Computed properties of Li2HgSiS2Se2 (C2)

This crystal was derived from Ag2HgSiS2Se2 (C2) by replacing Ag by Li.

Method
Structure relaxed by r2SCAN in our DFT code. Relaxed separately: the hybrid HSE06 (our DFT code), PBEsol (our DFT code) and the hybrid B3LYP+SOC (our DFT code).

Computing times, on virtual CPUs of a shared AMD EPYC server
Method | k-points | One run
r2SCAN (our DFT code) | 5×5×5 | 82 s on 1 CPU
PBEsol (our DFT code) | 5×5×5 | 44 s on 1 CPU
SCAN (VASP) | 5×5×5 | not given
HSE06 (our DFT code) | 4×4×4 | 1.8 min on 2 CPUs
B3LYP+SOC (our DFT code) | 3×3×3 | 1.7 min on 6 CPUs
One run is the wall time to compute the 8-atom cell from scratch, at fixed geometry with those k-points, plus any analysis of its bands, orbitals and charges, which differs between methods. Semilocal runs correct the energies, forces and stresses of HSE06 (our DFT code) and B3LYP+SOC (our DFT code) for a coarse k-mesh, and a single run's time leaves them out.

The B3LYP+SOC k-mesh misses a band edge, which was reached by a step of 0.13 eV along the r2SCAN bands. The formation energy's elemental references include the S8 molecule. B3LYP is a global hybrid with parameters that were fitted to molecules.

Structure
Monoclinic, C2 (No. 5), with a = 12.482 Å, b = 5.637 Å, c = 5.620 Å, β = 115.9°
Si 2b (0, 0.019, 1/2)
S 4c (0.1166, 0.224, 0.396)
Se 4c (0.3712, 0.290, 0.159)
Li 4c (0.2504, 0.496, 0.723)
Hg 2a (0, 0.511, 0)

Li has 2 S at 2.41 to 2.42 and 2 Se at 2.52 to 2.53 Å; Si has 2 S at 2.13 and 2 Se at 2.29 Å; Hg has 2 S at 2.62 and 2 Se at 2.67 Å.

Stability
At 0 K, r2SCAN finds no imaginary vibration at the zone centre.

Properties
Property | r2SCAN | HSE06 | PBEsol | B3LYP+SOC
Band gap (eV) | 1.84 | 2.48 | 1.50 | 2.59
Formation energy (eV/atom) | −0.923 | −0.900 | −0.801 | n/a
Volume per atom (Å³) | 22.22 | 22.21 | 21.76 | 23.08
Mean static permittivity | n/a | n/a | 10.9 | n/a
Bulk modulus (GPa) | n/a | n/a | 41 | n/a
Harmonic-mean electron mass (m_e) | 0.224 | n/a | 0.201 | n/a

In r2SCAN the gap is indirect; the valence edge is mainly Se p and S p.